Crystal record: Pd4Se3O (I-42m)

This crystal was modelled from CuO (C2/c) by replacing Cu by Ni, then replacing Ni by Pd, then replacing 75% of the O by Se in an ordered pattern.

How was it computed?
VASP relaxed the cell in PBEsol, with PBE PAW potentials (O, Se, Pd), a 520 eV cutoff, Gaussian smearing of 0.1 eV. A copy was also relaxed with the machine-learned potential MACE-MPA-0.

Computing times, on virtual CPUs of a shared server
Method | k-points | One run
PBEsol (VASP) | 9×9×9 | 3 min on 1 CPU
MACE-MPA-0 | n/a | under 1 s on 1 CPU
One run is the wall time to compute the 8-atom cell from scratch, at fixed geometry with those k-points, plus any analysis of its bands, orbitals and charges, which differs between methods.

The density of states is a broadened average over interpolated bands, and can be 20% or more from the value at the Fermi level itself. The orbitals' densities at the program's own Fermi level add up to more than the PBEsol density of states. Two such values in three are over 10% too low, and some by half.

Where are the atoms?
Tetragonal, I-42m (No. 121), with a = 4.809 Å, c = 12.729 Å
Se 4e (0, 0, 0.2649), 2b (0, 0, 1/2)
O 2a (0, 0, 0)
Pd 8i (0.226, 0.226, 0.1166)

What does the calculation predict?
Method | Formation energy (eV/atom) | Volume per atom (Å³) | Bulk modulus (GPa) | Density of states within 0.4 eV of E_F (states/eV per atom)
PBEsol | −0.262 | 18.40 | n/a | 0.43
MACE-MPA-0 | −0.326 | 19.06 | 75 | n/a

It has no band gap in PBEsol, and the states at the Fermi level are mainly Pd d. Local-orbital LDA in the program SIESTA disagrees on the density of states within 0.4 eV of E_F, giving 0.57 states/eV per atom.

What is known of its stability?
At 0 K, MACE-MPA-0 finds no imaginary vibration in a supercell of 64 atoms. Its PBEsol energy of mixing from PdO and PdSe in the P42/mmc structure is +77 meV/atom.